Crystal record: V2IrRh5 (I4/mmm)

V2IrRh5 was modelled from VIr3 (Pm-3m) by replacing 83.3% of the Ir by Rh in an ordered pattern.

Method
We optimised the atoms and lattice with plane-wave r2SCAN in our DFT code, keeping the symmetry. For comparison we relaxed it with the hybrid HSE06 (our DFT code) and PBEsol (our DFT code).

Computing times, on virtual CPUs of a shared AMD EPYC server
Method | k-points | One run
r2SCAN (our DFT code) | 10×10×10 | 64 s on 1 CPU
PBEsol (our DFT code) | 10×10×10 | 44 s on 1 CPU
r2SCAN+rVV10 (VASP) | 10×10×10 | not given
HSE06 (our DFT code) | 8×8×8 | 45 s on 8 CPUs
RPA@r2SCAN (VASP) | n/a | not given
One run is the wall time to compute the 8-atom cell from scratch, at fixed geometry with those k-points, plus any analysis of its bands, orbitals and charges, which differs between methods. The RPA's time for a cell covers about twenty starts of its program, on the primitive cell and several k-meshes, which count as one run.

HSE06 tends to make a metal's bands too wide and its moments too large, so a GGA is often nearer to measurement. The density of states is a broadened average over interpolated bands, and can be 20% or more from the value at the Fermi level itself.

Structure
{"space_group": "I4/mmm (No. 139)", "abc_angstrom": [5.334, 5.334, 7.592], "angles": [90, 90, 90], "sites": [["V", "4c", 0, 0.5, 0], ["Rh", "8f", 0.25, 0.25, 0.25], ["Rh", "2a", 0, 0, 0], ["Ir", "2b", 0, 0, 0.5]]}

Properties
Formation energy (eV/atom): r2SCAN gives −0.440, HSE06 gives −0.522, PBEsol gives −0.417
Volume per atom (Å³): r2SCAN gives 13.50, HSE06 gives 13.27, PBEsol gives 13.31
Bulk modulus (GPa): HSE06 gives 308, PBEsol gives 299
Density of states within 0.4 eV of E_F (states/eV per atom): r2SCAN gives 0.65, HSE06 gives 0.41, PBEsol gives 0.72
Shear modulus (GPa): HSE06 gives 198, PBEsol gives 188
Debye temperature from elasticity (K): HSE06 gives 552, PBEsol gives 538

It has no band gap in r2SCAN, and the states at the Fermi level are mainly Rh d and V d. It has none in HSE06 either.

Stability
At 0 K, r2SCAN finds no imaginary vibration at the zone centre. Its r2SCAN energy of mixing from VIr3 and VRh3 in the Pm-3m structure is −5 meV/atom. The RPA's numerical error is about 5 meV per atom in a crystal with a clear gap and 15 in one without, or at times three times that, so it doesn't resolve smaller differences. In RPA@r2SCAN (VASP), at the r2SCAN geometry, this crystal's formation energy from the elements is −0.469 eV/atom, and its energy of mixing from VIr3 and VRh3 in the Pm-3m structure is −43.5 meV/atom.